Relaxed structures: Ta2O5

The amount of As in Ta2O5 was varied, by putting it in place of one O atom (site 1 of 3) in cells of 56, 28 and 14 atoms. In each cell the atoms and the lattice relaxed.

Ta2O5 (Pmmn), relaxed in r2SCAN+D3(BJ)-ATM:
{"group": "Pmmn", "origin": 2, "cell": {"a": 3.832, "b": 12.992, "c": 3.871}, "sites": [["O", "2a", 0.25, 0.25, 0.006], ["O", "4e", 0.25, 0.1007, 0.5094], ["O", "4e", 0.25, 0.5649, 0.9974], ["Ta", "4e", 0.25, 0.1041, 0.0286]]}

Ta2O5 (Pmmn), relaxed in HISS:
{"group": "Pmmn", "origin": 2, "cell": {"a": 3.824, "b": 12.965, "c": 3.841}, "sites": [["O", "2a", 0.25, 0.25, 0.0033], ["O", "4e", 0.25, 0.1017, 0.5053], ["O", "4e", 0.25, 0.5641, 0.9981], ["Ta", "4e", 0.25, 0.1042, 0.0168]]}

As substituting for O (site 1 of 3) in Ta2O5 (Pmmn), 2.5% As, spin-polarized, relaxed in r2SCAN:
{"group": "Amm2", "cell": {"a": 13.275, "b": 15.313, "c": 7.751}, "sites": [["As", "2b", 0.5, 0, 0.8312], ["O", "2b", 0.5, 0, 0.4033], ["O", "4c", 0.1692, 0, 0.8713], ["O", "4c", 0.1875, 0, 0.3711], ["O", "4c", 0.333, 0, 0.6326], ["O", "4c", 0.351, 0, 0.1353], ["O", "4d", 0, 0.1199, 0.3695], ["O", "4d", 0, 0.1449, 0.8726], ["O", "4e", 0.5, 0.2493, 0.3793], ["O", "8f", 0.145, 0.1247, 0.6186], ["O", "8f", 0.1454, 0.1234, 0.1186], ["O", "8f", 0.1843, 0.246, 0.3713], ["O", "8f", 0.3016, 0.1287, 0.8814], ["O", "8f", 0.3153, 0.1251, 0.3758], ["O", "8f", 0.3518, 0.2485, 0.6296], ["Ta", "4c", 0.3247, 0, 0.904], ["Ta", "4c", 0.3546, 0, 0.4003], ["Ta", "8f", 0.1417, 0.1314, 0.8579], ["Ta", "8f", 0.1433, 0.1227, 0.3584], ["Ta", "8f", 0.3553, 0.249, 0.3866]]}

As substituting for O (site 1 of 3) in Ta2O5 (Pmmn), 2.5% As, spin-polarized, relaxed in PBEsol:
{"group": "Amm2", "cell": {"a": 13.246, "b": 15.321, "c": 7.742}, "sites": [["As", "2b", 0.5, 0, 0.8282], ["O", "2b", 0.5, 0, 0.4038], ["O", "4c", 0.1689, 0, 0.8711], ["O", "4c", 0.1879, 0, 0.3707], ["O", "4c", 0.3338, 0, 0.6332], ["O", "4c", 0.3528, 0, 0.1349], ["O", "4d", 0, 0.12, 0.3701], ["O", "4d", 0, 0.1458, 0.8723], ["O", "4e", 0.5, 0.2495, 0.3789], ["O", "8f", 0.1453, 0.1231, 0.1187], ["O", "8f", 0.1453, 0.1243, 0.6188], ["O", "8f", 0.1847, 0.246, 0.3712], ["O", "8f", 0.302, 0.1288, 0.8816], ["O", "8f", 0.315, 0.125, 0.3755], ["O", "8f", 0.3517, 0.2484, 0.6294], ["Ta", "4c", 0.3247, 0, 0.903], ["Ta", "4c", 0.3545, 0, 0.3991], ["Ta", "8f", 0.142, 0.1313, 0.8599], ["Ta", "8f", 0.1437, 0.1227, 0.3604], ["Ta", "8f", 0.355, 0.249, 0.3848]]}

As substituting for O (site 1 of 3) in Ta2O5 (Pmmn), 2.5% As, spin-polarized, relaxed in r2SCAN+D3(BJ)-ATM:
{"group": "Amm2", "cell": {"a": 13.259, "b": 15.29, "c": 7.743}, "sites": [["As", "2b", 0.5, 0, 0.8305], ["O", "2b", 0.5, 0, 0.4045], ["O", "4c", 0.1691, 0, 0.8715], ["O", "4c", 0.1876, 0, 0.3706], ["O", "4c", 0.3324, 0, 0.633], ["O", "4c", 0.3517, 0, 0.1357], ["O", "4d", 0, 0.1198, 0.3695], ["O", "4d", 0, 0.1456, 0.8723], ["O", "4e", 0.5, 0.2493, 0.3794], ["O", "8f", 0.145, 0.1245, 0.6184], ["O", "8f", 0.1453, 0.1234, 0.1183], ["O", "8f", 0.1844, 0.246, 0.3712], ["O", "8f", 0.3016, 0.1287, 0.8817], ["O", "8f", 0.3153, 0.1251, 0.3757], ["O", "8f", 0.3518, 0.2484, 0.6298], ["Ta", "4c", 0.3249, 0, 0.9044], ["Ta", "4c", 0.3546, 0, 0.4007], ["Ta", "8f", 0.1416, 0.1313, 0.8578], ["Ta", "8f", 0.1433, 0.1228, 0.3583], ["Ta", "8f", 0.3553, 0.2491, 0.3865]]}

As substituting for O (site 1 of 3) in Ta2O5 (Pmmn), 2.5% As, spin-polarized, relaxed in HISS:
{"group": "Amm2", "cell": {"a": 13.226, "b": 15.266, "c": 7.693}, "sites": [["As", "2b", 0.5, 0, 0.8298], ["O", "2b", 0.5, 0, 0.4019], ["O", "4c", 0.1699, 0, 0.8718], ["O", "4c", 0.1876, 0, 0.3708], ["O", "4c", 0.333, 0, 0.6318], ["O", "4c", 0.351, 0, 0.1346], ["O", "4d", 0, 0.12, 0.3699], ["O", "4d", 0, 0.1446, 0.8731], ["O", "4e", 0.5, 0.2489, 0.3788], ["O", "8f", 0.1444, 0.1248, 0.6194], ["O", "8f", 0.145, 0.1236, 0.1194], ["O", "8f", 0.1847, 0.246, 0.3712], ["O", "8f", 0.3011, 0.1285, 0.8814], ["O", "8f", 0.3149, 0.1252, 0.3761], ["O", "8f", 0.3524, 0.2486, 0.629], ["Ta", "4c", 0.3248, 0, 0.9025], ["Ta", "4c", 0.3546, 0, 0.3991], ["Ta", "8f", 0.1416, 0.1314, 0.8603], ["Ta", "8f", 0.1434, 0.1228, 0.3608], ["Ta", "8f", 0.3553, 0.2491, 0.3834]]}

As substituting for O (site 1 of 3) in Ta2O5 (Pmmn), 5% As, spin-polarized, relaxed in r2SCAN:
{"group": "Amm2", "cell": {"a": 13.669, "b": 7.639, "c": 7.742}, "sites": [["As", "2b", 0.5, 0, 0.2673], ["O", "2b", 0.5, 0, 0.7351], ["O", "4c", 0.1746, 0, 0.7446], ["O", "4c", 0.175, 0, 0.2623], ["O", "4c", 0.3401, 0, 0.495], ["O", "4c", 0.3433, 0, 0.9911], ["O", "4d", 0, 0.2417, 0.7551], ["O", "8f", 0.1432, 0.2401, 0.0072], ["O", "8f", 0.3006, 0.2413, 0.7468], ["Ta", "4c", 0.3251, 0, 0.228], ["Ta", "4c", 0.3562, 0, 0.7304], ["Ta", "8f", 0.1388, 0.2425, 0.7671]]}

As substituting for O (site 1 of 3) in Ta2O5 (Pmmn), 5% As, spin-polarized, relaxed in PBEsol:
{"group": "Amm2", "cell": {"a": 13.611, "b": 7.649, "c": 7.736}, "sites": [["As", "2b", 0.5, 0, 0.2683], ["O", "2b", 0.5, 0, 0.7353], ["O", "4c", 0.174, 0, 0.2621], ["O", "4c", 0.1773, 0, 0.7455], ["O", "4c", 0.3408, 0, 0.4944], ["O", "4c", 0.3447, 0, 0.9914], ["O", "4d", 0, 0.2369, 0.7547], ["O", "8f", 0.1433, 0.2408, 0.0072], ["O", "8f", 0.3009, 0.2418, 0.7468], ["Ta", "4c", 0.325, 0, 0.2292], ["Ta", "4c", 0.3557, 0, 0.7316], ["Ta", "8f", 0.1395, 0.2423, 0.7656]]}

As substituting for O (site 1 of 3) in Ta2O5 (Pmmn), 5% As, spin-polarized, relaxed in r2SCAN+D3(BJ)-ATM:
{"group": "Amm2", "cell": {"a": 13.651, "b": 7.627, "c": 7.734}, "sites": [["As", "2b", 0.5, 0, 0.2667], ["O", "2b", 0.5, 0, 0.7351], ["O", "4c", 0.1749, 0, 0.2637], ["O", "4c", 0.1749, 0, 0.7434], ["O", "4c", 0.34, 0, 0.4948], ["O", "4c", 0.3431, 0, 0.9908], ["O", "4d", 0, 0.241, 0.7552], ["O", "8f", 0.1432, 0.2387, 0.0075], ["O", "8f", 0.3006, 0.2414, 0.7468], ["Ta", "4c", 0.3251, 0, 0.2279], ["Ta", "4c", 0.3562, 0, 0.7302], ["Ta", "8f", 0.1388, 0.2424, 0.7673]]}

As substituting for O (site 1 of 3) in Ta2O5 (Pmmn), 5% As, spin-polarized, relaxed in HISS:
{"group": "Amm2", "cell": {"a": 13.614, "b": 7.617, "c": 7.685}, "sites": [["As", "2b", 0.5, 0, 0.2718], ["O", "2b", 0.5, 0, 0.7346], ["O", "4c", 0.1752, 0, 0.2582], ["O", "4c", 0.1754, 0, 0.7494], ["O", "4c", 0.3391, 0, 0.4963], ["O", "4c", 0.3445, 0, 0.992], ["O", "4d", 0, 0.2405, 0.7547], ["O", "8f", 0.1427, 0.2445, 0.0064], ["O", "8f", 0.3001, 0.2419, 0.7467], ["Ta", "4c", 0.3252, 0, 0.2294], ["Ta", "4c", 0.3561, 0, 0.7317], ["Ta", "8f", 0.1388, 0.2424, 0.7645]]}

As substituting for O (site 1 of 3) in Ta2O5 (Pmmn), 10% As, spin-polarized, relaxed in r2SCAN:
14
Lattice="-3.831 0 0 0 0 -3.8579 0 -14.3157 0" pbc="T T T"
O 0 -10.23 -3.853
As -1.916 -7.158 -3.851
O 0 -4.085 -3.853
Ta -1.916 -9.693 -3.838
Ta -1.916 -4.623 -3.838
O 0 -12.371 -1.936
O -1.916 -9.639 -1.919
O -1.916 -4.677 -1.919
O 0 -1.944 -1.936
Ta 0 -12.414 -0.029
O -1.916 -11.892 -0.001
O -1.916 -2.424 -0.001
Ta 0 -1.902 -0.029
O 0 0 -0.002

As substituting for O (site 1 of 3) in Ta2O5 (Pmmn), 10% As, spin-polarized, relaxed in PBEsol:
14
Lattice="-3.8214 0 0 0 0 -3.8552 0 -14.3189 0" pbc="T T T"
O 0 -10.238 -3.852
As -1.911 -7.159 -3.851
O 0 -4.081 -3.852
Ta -1.911 -9.698 -3.843
Ta -1.911 -4.621 -3.843
O 0 -12.378 -1.933
O -1.911 -9.631 -1.921
O -1.911 -4.688 -1.921
O 0 -1.941 -1.933
Ta 0 -12.416 -0.018
O -1.911 -11.889 -0.001
O -1.911 -2.43 -0.001
Ta 0 -1.903 -0.018
O 0 0 -0.001

As substituting for O (site 1 of 3) in Ta2O5 (Pmmn), 10% As, spin-polarized, relaxed in r2SCAN+D3(BJ)-ATM:
14
Lattice="-3.8245 0 0 0 0 -3.8548 0 -14.2952 0" pbc="T T T"
O 0 -10.214 -3.848
Ta -1.912 -9.677 -3.826
As -1.912 -7.148 -3.846
Ta -1.912 -4.618 -3.826
O 0 -4.081 -3.848
O 0 -12.352 -1.938
O -1.912 -9.623 -1.913
O -1.912 -4.672 -1.913
O 0 -1.943 -1.938
Ta 0 -12.396 -0.041
O -1.912 -11.874 -0.001
O -1.912 -2.421 -0.001
Ta 0 -1.899 -0.041
O 0 0 -0.003
